Computed properties of Zr2Au4Ag3 (C2/m)

This crystal was modelled from Zr2Au4Zn3 (C2/m) by replacing Zn by Ag.

How was it computed?
r2SCAN: meta-GGA DFT (our DFT code), gave the structure
HSE06: hybrid DFT (our DFT code), relaxed for itself
PBEsol: plane-wave DFT (our DFT code), relaxed for itself

Computing times, on virtual CPUs of a shared AMD EPYC server
Method | k-points | One run
r2SCAN (our DFT code) | 8×8×4 | 2.1 min on 1 CPU
r2SCAN (VASP) | 8×8×4 | not given
PBEsol (our DFT code) | 8×8×4 | 76 s on 1 CPU
r2SCAN+SOC (our DFT code) | 8×8×4 | 2.8 min on 4 CPUs
HSE06 (our DFT code) | 8×8×4 | 1.7 min on 8 CPUs
One run is the wall time to compute the 9-atom cell from scratch, at fixed geometry with those k-points, plus any analysis of its bands, orbitals and charges, which differs between methods.

HSE06 tends to make a metal's bands too wide and its moments too large, so a GGA is often nearer to measurement. The density of states is a broadened average over interpolated bands, and can be 20% or more from the value at the Fermi level itself.

What does the calculation predict?
Method | Formation energy (eV/atom) | Volume per atom (Å³) | Density of states at E_F (states/eV per atom)
r2SCAN | −0.338 | 18.22 | 0.39
HSE06 | −0.307 | 18.24 | 0.31
PBEsol | −0.351 | 17.66 | 0.41

It has no band gap in r2SCAN. It has none in HSE06 either.

What is known of its stability?
At 0 K, the machine-learned potential PET-MAD-S 1.6 finds no imaginary vibration in a supercell of 72 atoms.

Where are the atoms?
The crystal is monoclinic (C2/m). Its primitive cell in JSON:
{"lattice_angstrom": [[4.4637, -2.1247, -0.121], [4.4637, 2.1247, -0.121], [-1.7096, 0.0, 8.6929]], "species": ["Ag", "Ag", "Ag", "Zr", "Zr", "Au", "Au", "Au", "Au"], "fractional": [[0.0, 0.0, 0.0], [0.3353, 0.3353, 0.4441], [0.6647, 0.6647, 0.5559], [0.3239, 0.3239, 0.7793], [0.6761, 0.6761, 0.2207], [0.01, 0.01, 0.3351], [0.99, 0.99, 0.6649], [0.3419, 0.3419, 0.1145], [0.6581, 0.6581, 0.8855]]}